Relaxed structures: PbTe3

In PbTe3, every Pb atom was replaced by Zr, Sn or Hf. Each began in the structure of PbTe3, and the atoms and the lattice relaxed within its symmetry.

PbTe3 (P4/nmm), relaxed in PBEsol (VASP):
{"group": "P4/nmm", "origin": 2, "cell": {"a": 4.466, "c": 12.899}, "sites": [["Pb", "2c", 0.25, 0.25, 0.3743], ["Te", "2c", 0.25, 0.25, 0.1247], ["Te", "2c", 0.25, 0.25, 0.6167], ["Te", "2c", 0.25, 0.25, 0.8721]]}

PbTe3 (P4/nmm), relaxed in SG4 (VASP):
{"group": "P4/nmm", "origin": 2, "cell": {"a": 4.444, "c": 12.833}, "sites": [["Pb", "2c", 0.25, 0.25, 0.3731], ["Te", "2c", 0.25, 0.25, 0.1236], ["Te", "2c", 0.25, 0.25, 0.6159], ["Te", "2c", 0.25, 0.25, 0.8718]]}

ZrTe3 (P4/nmm), unstable to distortion according to a learned potential, relaxed in PBEsol (VASP):
{"group": "P4/nmm", "origin": 2, "cell": {"a": 4.046, "c": 13.556}, "sites": [["Te", "2c", 0.25, 0.25, 0.1864], ["Te", "2c", 0.25, 0.25, 0.6287], ["Te", "2c", 0.25, 0.25, 0.8821], ["Zr", "2c", 0.25, 0.25, 0.4153]]}

ZrTe3 (P4/nmm), unstable to distortion according to a learned potential, relaxed in SG4 (VASP):
{"group": "P4/nmm", "origin": 2, "cell": {"a": 4.023, "c": 13.405}, "sites": [["Te", "2c", 0.25, 0.25, 0.1857], ["Te", "2c", 0.25, 0.25, 0.6324], ["Te", "2c", 0.25, 0.25, 0.8855], ["Zr", "2c", 0.25, 0.25, 0.4159]]}

SnTe3 (P4/nmm), relaxed in SG4 (VASP):
{"group": "P4/nmm", "origin": 2, "cell": {"a": 4.378, "c": 12.701}, "sites": [["Sn", "2c", 0.25, 0.25, 0.3735], ["Te", "2c", 0.25, 0.25, 0.1292], ["Te", "2c", 0.25, 0.25, 0.6123], ["Te", "2c", 0.25, 0.25, 0.8712]]}

HfTe3 (P4/nmm), unstable to distortion according to a learned potential, relaxed in r2SCAN (VASP):
{"group": "P4/nmm", "origin": 2, "cell": {"a": 4.092, "c": 13.816}, "sites": [["Hf", "2c", 0.25, 0.25, 0.4145], ["Te", "2c", 0.25, 0.25, 0.19], ["Te", "2c", 0.25, 0.25, 0.6219], ["Te", "2c", 0.25, 0.25, 0.8735]]}

HfTe3 (P4/nmm), unstable to distortion according to a learned potential, relaxed in PBEsol (VASP):
{"group": "P4/nmm", "origin": 2, "cell": {"a": 4.028, "c": 13.401}, "sites": [["Hf", "2c", 0.25, 0.25, 0.4162], ["Te", "2c", 0.25, 0.25, 0.1881], ["Te", "2c", 0.25, 0.25, 0.6294], ["Te", "2c", 0.25, 0.25, 0.8834]]}

HfTe3 (P4/nmm), unstable to distortion according to a learned potential, relaxed in SG4 (VASP):
{"group": "P4/nmm", "origin": 2, "cell": {"a": 4.006, "c": 13.248}, "sites": [["Hf", "2c", 0.25, 0.25, 0.4168], ["Te", "2c", 0.25, 0.25, 0.1872], ["Te", "2c", 0.25, 0.25, 0.6333], ["Te", "2c", 0.25, 0.25, 0.8872]]}

SnTe3 (P4/nmm), held on the lattice of PbTe3, relaxed in r2SCAN (VASP):
{"group": "P4/nmm", "origin": 2, "cell": {"a": 4.512, "c": 13.169}, "sites": [["Sn", "2c", 0.25, 0.25, 0.3762], ["Te", "2c", 0.25, 0.25, 0.133], ["Te", "2c", 0.25, 0.25, 0.6094], ["Te", "2c", 0.25, 0.25, 0.8696]]}

SnTe3 (P4/nmm), held on the lattice of PbTe3, relaxed in PBEsol (VASP):
{"group": "P4/nmm", "origin": 2, "cell": {"a": 4.466, "c": 12.898}, "sites": [["Sn", "2c", 0.25, 0.25, 0.3751], ["Te", "2c", 0.25, 0.25, 0.1299], ["Te", "2c", 0.25, 0.25, 0.6125], ["Te", "2c", 0.25, 0.25, 0.8714]]}

SnTe3 (P4/nmm), held on the lattice of PbTe3, relaxed in SG4 (VASP):
{"group": "P4/nmm", "origin": 2, "cell": {"a": 4.444, "c": 12.831}, "sites": [["Sn", "2c", 0.25, 0.25, 0.3745], ["Te", "2c", 0.25, 0.25, 0.1295], ["Te", "2c", 0.25, 0.25, 0.6125], ["Te", "2c", 0.25, 0.25, 0.8714]]}
